Y2PtGa3 (Cm)

The starting structure is a calculated one from the Alexandria database (agm005632523).

We optimised the atoms and lattice with plane-wave PBEsol in our DFT code, keeping the symmetry. For comparison we relaxed it with the machine-learned potential PET-OMAD-S.

Computing times, on virtual CPUs of a shared AMD EPYC server
Method | k-points | One run
PBEsol (our DFT code) | 11×11×8 | 2.5 min on 1 CPU
OFR2 (VASP) | 11×11×8 | not given
r2SCAN (our DFT code) | 11×11×8 | 2.1 min on 1 CPU
HSE06 (our DFT code) | 9×9×7 | 72 s on 8 CPUs
PET-OMAD-S | n/a | under 1 s on 1 CPU
One run is the wall time to compute the 6-atom cell from scratch, at fixed geometry with those k-points, plus any analysis of its bands, orbitals and charges, which differs between methods.

The plasma energy is the unscreened one, from the bands' slopes on the Fermi surface, which was sampled on a fine grid of its own, and not on the k-mesh. It is not the plasmon's energy, which is shifted by transitions between bands. Among metals that have been measured, Drude fits to optical data mostly come within 10% of such values for simple and noble metals. They are up to about 40% lower for transition metals and their compounds, and lower still for strongly correlated ones. The mean over directions is a root mean square. Spin-orbit coupling can matter with Pt: in tests on metals with 5d elements, it lowered the plasma energy by 5% typically and 17% at most. The resistivity is only the part that phonons cause in a perfect, ordered crystal, by the Boltzmann equation with harmonic phonons and no thermal expansion. In tests, half of 74 compounds measured 1.1 to 2 times r2SCAN's value, or 1.2 to 2.1 times PBEsol's, in part from their defects. A quarter measured more, carbides often several times as much, and a few about a third less than was computed. Spin-orbit coupling is left out, and can matter with Pt: in tests with Ta, W, Re, Ir and Pt, leaving it out put the resistivity 4 to 36% low. The mean over directions is the inverse of the mean conductivity, and is near a polycrystal's value.

The crystal is monoclinic (Cm). Its primitive cell in JSON:
{"lattice_angstrom": [[5.0936, -2.192, 0.0062], [5.0936, 2.192, 0.0062], [-4.7333, 0.0, 5.1918]], "species": ["Ga", "Ga", "Ga", "Y", "Y", "Pt"], "fractional": [[0.6231, 0.6231, 0.8007], [0.3, 0.3, 0.0025], [0.2928, 0.2928, 0.5955], [0.0004, 0.0004, 0.0005], [0.9129, 0.9129, 0.4056], [0.6252, 0.6252, 0.4142]]}

Method | Formation energy (eV/atom) | Volume per atom (Å³) | Resistivity from phonons at 300 K (mean over directions), in μΩ cm | Drude plasma energy (mean over directions), in eV
PBEsol | −0.917 | 19.34 | 45.2 | 3.36
PET-OMAD-S | −0.920 | 19.35 | n/a | n/a

It has no band gap in PBEsol, and the states at the Fermi level are mainly Y d and Ga p. It has none in HSE06 either.

At 0 K, PBEsol finds no imaginary vibration in a supercell of 192 atoms.